Li2PdCrO4 (C2/m)

The starting structure is that of Li2CoNiO4 (Imma), with Co replaced by Cr, and Ni replaced by Pd.

VASP relaxed the atoms and the lattice in PBE+U, with PBE PAW potentials (Li_sv, O, Cr_pv, Pd), a 520 eV cutoff, Gaussian smearing of 0.05 eV, U = 3.7 eV on Cr d and 5×5×5 k-points along the computed cell's own vectors. r2SCAN was run once at that geometry, with no U, from the same starting spins. Its potential for Cr has the 3p shell in the core. The spins are collinear and spin–orbit coupling is left out, so no moment has an orbital part. An atom's moment is the part within a sphere round it, so the atoms' moments needn't add up to the cell's. In a test, such moments on V to Ni lay typically 0.2 to 0.4 μB from measured ordered moments. In a test, a search of spin orders like the one below ended with antiparallel spins for three in four known antiferromagnets, and with parallel ones for seven in eight ferromagnets.

Computing times, on virtual CPUs of a shared server
Method | k-points | Work | Runs | Total CPU time
PBE+U (VASP) | 5×5×5 | 1 cell of 16 atoms, relaxed | 12 | 3.5 h
r2SCAN (VASP) | 5×5×5 | 1 cell of 16 atoms, fixed geometry | 1 | 54 min
A total includes any relaxation, mostly from another method's geometry, and further runs for band edges, spin states, other properties or references, whose cells and meshes can differ.

The relaxed crystal lies within 0.1 Å of the higher symmetry Imma. In a test of crystals so near a higher symmetry, about one in twenty had stopped over 1 meV per atom short of its minimum. In a metal, r2SCAN tends to overstate moments. The PBE+U formation energy is against the pure elements, each relaxed by the same method but with no U on Cr. It includes the fitted corrections of Wang et al. (2021) that the Materials Project uses: −0.687 eV for each O and −1.999 eV for each Cr. In a test on known compounds, such values lay typically 0.05 eV per atom from measured enthalpies, and over 0.18 in one case of ten. It doesn't show whether the crystal is stable against other compounds.

The crystal is monoclinic, C2/m (No. 12), with a = 10.768 Å, b = 5.929 Å, c = 5.855 Å, β = 122.8°. These and the sites are of the conventional cell, and the computed one has 16 atoms.

Element | Site | Position | Spin moment in PBE+U (μB) | Spin moment in r2SCAN (μB)
Li | 2b | 0, 1/2, 0 | 0.00 | 0.00
Li | 4e | 1/4, 1/4, 0 | 0.00 | 0.00
Li | 2d | 0, 1/2, 1/2 | 0.00 | 0.00
O | 8j | 0.4905, 0.2627, 0.2395 | 0.15 | 0.00
O | 4i | 0.2249, 0, 0.7162 | 0.03 | 0.00
O | 4i | 0.2265, 0, 0.2380 | 0.06 | 0.01
Cr | 2c | 0, 0, 1/2 | 2.89 | 2.82
Cr | 2a | 0, 0, 0 | −2.93 | −2.81
Pd | 4f | 1/4, 1/4, 1/2 | 0.51 | 0.00

Net spin moment of the 16-atom cell: PBE+U gives 1.94 μB, r2SCAN gives 0.00 μB
Formation energy: PBE+U gives −1.836 eV/atom
Volume: PBE+U gives 9.82 Å³ per atom

In PBE+U the state given has antiparallel spins that don't cancel, and no gap or one of under 0.1 eV. Its spins started with sizes of 4 μB on Cr. The crystal was first relaxed from a start with parallel spins, and one other pattern of signs was then tried at that geometry. That lay 16 meV per atom of Cr below the first state, so it was relaxed in its turn and was taken further. The first had parallel spins, with a net moment of 6.01 μB for this cell. An order that wasn't tried may lie lower. While the symmetry was kept, the lowest of these states had partly filled d levels and no gap. So it was relaxed again with no symmetry, which lets the d orbitals fill otherwise. That lowered it by 6 meV per atom, and gave the structure and values here. The orders weren't compared again. Any distortions of under 0.02 Å were then averaged out. The crystal started in the space group Imma and ended in C2/m. That change may belong to this one state at 0 K, and need not be seen in a sample. r2SCAN reached another spin state than PBE+U did.